Computed properties of In2GaP2As (Cm)

The starting structure is that of InP (F-43m), with 1/3 of the P replaced by As and 1/3 of the In replaced by Ga in one ordered arrangement.

PBE: plane-wave DFT (VASP), gave the structure
HSE06@PBE: hybrid DFT (GPAW), at the PBE geometry
PET-OMAD-S: machine-learned potential, relaxed for itself

Computing times, on virtual CPUs of a shared server
Method | k-points | One run
PBE (VASP) | 7×7×3 | not given
r2SCAN+D3(BJ) (GPAW) | 7×7×3 | 17 min on 8 CPUs
HSE06@PBE (GPAW) | 4×4×2 | 14 min on 4 CPUs
PET-OMAD-S | n/a | under 1 s on 1 CPU
One run is the wall time to compute the 12-atom cell from scratch, at fixed geometry with those k-points, plus any analysis of its bands, orbitals and charges, which differs between methods.

The formation energy's elemental references include orthorhombic P.

The crystal is monoclinic (Cm). Its primitive cell in extended XYZ format, in Å:
12
Lattice="9.0705 -2.0781 0.0017 9.0705 2.0781 0.0017 -1.9081 0 8.1079" pbc="T T T"
P 10.622 0 0.27
P 16.297 0 1.668
P 3.911 0 3.135
P 15.072 0 5.737
Ga 4.727 0 5.396
Ga 10.497 0 6.777
As 2.813 0 7.016
As 9.551 0 4.494
In -1.858 0 8.036
In 5.771 0 1.351
In 11.525 0 2.711
In 17.063 0 4.103

Property | PBE | HSE06@PBE | PET-OMAD-S
Band gap (eV) | 0.21 | 0.85 | n/a
Formation energy (eV/atom) | −0.268 | n/a | −0.239
Volume per atom (Å³) | 25.47 | n/a | 24.44
Bulk modulus (GPa) | n/a | n/a | 63

The PBE gap is so narrow that the bands may be crossed or inverted. Local-orbital revPBE+D3(BJ) in the program CP2K has no result, as it failed a test of convergence. The tight-binding model GFN1-xTB has no result, as it failed a test of convergence.

At 0 K, PET-OMAD-S finds no imaginary vibration in a supercell of 24 atoms.